Relaxed structures: Ca2Au2Pb

In Ca2Au2Pb, one Pb atom in 6 was replaced by Cd or In. All runs used one cell of 30 atoms, in which the atoms and the lattice relaxed.

Ca2Au2Pb (P4/mbm), relaxed in LDA (Quantum ESPRESSO):
{"group": "P4/mbm", "cell": {"a": 7.829, "c": 3.768}, "sites": [["Au", "4g", 0.1242, 0.6242, 0], ["Ca", "4h", 0.1734, 0.3266, 0.5], ["Pb", "2a", 0, 0, 0]]}

Cd substituting for Pb in Ca2Au2Pb (P4/mbm), 1 in 6, relaxed in LDA (Quantum ESPRESSO):
{"group": "P4/m", "cell": {"a": 7.818, "c": 11.286}, "sites": [["Au", "4j", 0.1158, 0.6352, 0], ["Au", "8l", 0.1215, 0.6276, 0.3328], ["Ca", "4k", 0.1789, 0.3334, 0.5], ["Ca", "8l", 0.1782, 0.3314, 0.1656], ["Cd", "1a", 0, 0, 0], ["Pb", "1c", 0.5, 0.5, 0], ["Pb", "2g", 0, 0, 0.3402], ["Pb", "2h", 0.5, 0.5, 0.3306]]}

In substituting for Pb in Ca2Au2Pb (P4/mbm), 1 in 6, relaxed in LDA (Quantum ESPRESSO):
{"group": "P4/m", "cell": {"a": 7.828, "c": 11.256}, "sites": [["Au", "4j", 0.1146, 0.6363, 0], ["Au", "8l", 0.1223, 0.6266, 0.3332], ["Ca", "4k", 0.1758, 0.3302, 0.5], ["Ca", "8l", 0.1781, 0.3321, 0.1657], ["In", "1a", 0, 0, 0], ["Pb", "1c", 0.5, 0.5, 0], ["Pb", "2g", 0, 0, 0.3323], ["Pb", "2h", 0.5, 0.5, 0.3334]]}
